Monoclinic SnW2S5Se from first principles

SnW2S5Se was derived from SnPt2S5Se (Cm; itself made from PtS2 by substitution) by replacing Pt by W.

How was it computed?
Our DFT code relaxed the cell in r2SCAN+rVV10, with our DFT code's soft PAW datasets, plane waves to 500 eV, Gaussian smearing of 0.02 eV. A copy was also relaxed with rVV10 (our DFT code).

Computing times, on virtual CPUs of a shared AMD EPYC server
Method | k-points | One run
r2SCAN+rVV10 (our DFT code) | 7×7×3 | 1.8 min on 1 CPU
rVV10 (our DFT code) | 7×7×3 | 63 s on 1 CPU
revTPSS (VASP) | 7×7×3 | not given
MS-PBEl (VASP) | 7×7×3 | not given
One run is the wall time to compute the 9-atom cell from scratch, at fixed geometry with those k-points, plus any analysis of its bands, orbitals and charges, which differs between methods.

The cell's proportions changed by 23% as it relaxed. The formation energy's elemental references include the S8 molecule.

Where are the atoms?
The crystal is monoclinic, Cm (No. 8), with a = 13.880 Å, b = 3.341 Å, c = 8.727 Å, β = 110.9°. Its sites are S 2a (0.1926, 0, 0.174), 2a (0.8072, 0, 0.825), 2a (0.1298, 0, 0.529), 2a (0.8678, 0, 0.467), 2a (0.4862, 0, 0.213); Se 2a (0.5193, 0, 0.785); Sn 2a (0.9983, 0, 0.010); W 2a (0.3153, 0, 0.619), 2a (0.6834, 0, 0.379). Sn has 4 S at 2.48 to 2.57 and 2 Se at 2.67 Å.

What is known of its stability?
At 0 K, r2SCAN+rVV10 finds no imaginary vibration at the zone centre.

What does the calculation predict?
Property | r2SCAN+rVV10 | rVV10
Formation energy (eV/atom) | −0.667 | −0.579
Volume per atom (Å³) | 21.00 | 21.36
Bulk modulus (GPa) | n/a | 43
Shear modulus (GPa) | n/a | 25
Highest TO phonon at Γ (cm⁻¹) | 429 | 404

It has no band gap in r2SCAN+rVV10.